Crystal record: CdZnMn4O8 (F222)

The starting structure is that of ZnNi2O4 (I4_1/amd), with half of the Zn replaced by Cd and Ni replaced by Mn in one ordered arrangement.

Method
The geometry is from PBEsol (Quantum ESPRESSO, 45 Ry cutoff) under symmetry constraints. Single-point runs followed with LDA+U (VASP; U = 4.5 eV on Mn d, U = 7.5 eV on Zn d) and LAK (VASP).

Computing times, on virtual CPUs of a shared server
Method | k-points | One run
PBEsol (Quantum ESPRESSO) | 6×6×6 | 4.9 min on 16 CPUs
LDA+U (VASP) | 6×6×6 | not given
LAK (VASP) | 6×6×6 | not given
One run is the wall time to compute the 14-atom cell from scratch, at fixed geometry with those k-points, plus any analysis of its bands, orbitals and charges, which differs between methods.

The formation energy's elemental references include antiferromagnetic fcc Mn. In PBEsol, the conduction edge lies off the points of symmetry and was only roughly located, which at times puts the electron mass 10% or more off. Bulk CdZnMn4O8 was computed with one antiparallel order, which can lower its symmetry. At its relaxed geometry under PBEsol, the parallel order ends about 130 meV per magnetic atom higher, and no other order was tried.

Structure
data_CdZnMn4O8
_symmetry_space_group_name_H-M 'F222'
_symmetry_Int_Tables_number 22
_cell_length_a 8.014
_cell_length_b 8.169
_cell_length_c 9.591
_cell_angle_alpha 90
_cell_angle_beta 90
_cell_angle_gamma 90
loop_
_atom_site_label
_atom_site_fract_x
_atom_site_fract_y
_atom_site_fract_z
O1 0.3914 0.1062 0.6082
O2 0.1355 0.3623 0.129
Mn1 0.1266 0.127 0.1204
Zn1 0 0 0.5
Cd1 0.25 0.25 0.75

Mn has 6 O at 1.90 to 2.41 Å; Zn has 4 O at 1.99 Å; Cd has 4 O at 2.13 Å.

Properties
Property | Method and value
Band gap (eV) | PBEsol gives 0.76, LDA+U gives 1.54, LAK gives 1.41
Formation energy (eV/atom) | PBEsol gives −1.593
Volume per atom (Å³) | PBEsol gives 11.21
Harmonic-mean electron mass (m_e) | PBEsol gives 0.923, LDA+U gives 1.020
Harmonic-mean hole mass (m_e) | PBEsol gives 2.22

In PBEsol the gap is indirect; the valence edge is mainly Mn d and O p.

Stability
The machine-learned potential MACE-MPA-0 relaxes the crystal into a higher symmetry, or very nearly so.